Relaxed structures: Mg3Zn5O8

Shear strain was applied to Mg3Zn5O8 between [001] and [010]. The strain is the decrease of the right angle between them, in hundredths of a radian. Indices refer to the conventional cell of the ordered crystal (Pm). On the hexagonal axes of the simpler crystal in which Mg and Zn aren't told apart, [001] is of the type <10-11> and [010] is of the type <11-20>. Only the atoms relaxed in the strained cells.

Mg3Zn5O8 (Pm), +0.75% shear strain between [001] and [010], relaxed in PBE (VASP):
16
Lattice="-0.5982 -0.0022 -7.7142 0.0124 3.2992 0 7.7381 0.029 0" pbc="T T T"
O 0.51 1.653 -7.54
Zn 3.943 0.018 -7.055
O 5.085 1.663 -6.9
Zn 0.813 3.302 -6.44
O 2.601 0.011 -5.56
Zn 6.061 1.675 -5.149
O 7.187 3.321 -4.95
Mg 2.889 1.66 -4.499
O 4.691 1.67 -3.67
Mg 0.408 0.005 -3.216
O 1.507 1.651 -3.058
Zn 4.996 0.019 -2.569
O 6.811 0.028 -1.736
Zn 2.479 1.661 -1.306
O 3.61 3.307 -1.108
Mg 7.035 1.677 -0.653

Mg3Zn5O8 (Pm), +1.5% shear strain between [001] and [010], relaxed in PBE (VASP):
16
Lattice="-0.5982 -0.0045 -7.7142 0.0247 3.2992 0 7.7381 0.058 0" pbc="T T T"
O 0.516 1.657 -7.54
Zn 3.943 0.035 -7.055
O 5.092 1.677 -6.9
Zn 0.825 3.304 -6.44
O 2.601 0.022 -5.56
Zn 6.067 1.701 -5.149
O 7.199 3.343 -4.95
Mg 2.895 1.669 -4.499
O 4.697 1.69 -3.67
Mg 0.408 0.009 -3.216
O 1.513 1.653 -3.058
Zn 4.996 0.038 -2.569
O 6.811 0.056 -1.736
Zn 2.485 1.673 -1.306
O 3.622 3.315 -1.108
Mg 7.041 1.704 -0.653

Mg3Zn5O8 (Pm), +2.25% shear strain between [001] and [010], relaxed in PBE (VASP):
16
Lattice="-0.5982 -0.0067 -7.7142 0.0371 3.2992 0 7.7381 0.0871 0" pbc="T T T"
O 0.522 1.661 -7.54
Zn 3.943 0.053 -7.055
O 5.098 1.691 -6.9
Zn 0.838 3.307 -6.44
O 2.601 0.033 -5.56
Zn 6.073 1.727 -5.149
O 7.212 3.365 -4.95
Mg 2.901 1.679 -4.499
O 4.703 1.71 -3.67
Mg 0.408 0.014 -3.216
O 1.52 1.655 -3.058
Zn 4.996 0.057 -2.569
O 6.811 0.084 -1.736
Zn 2.491 1.684 -1.306
O 3.635 3.323 -1.107
Mg 7.047 1.731 -0.653
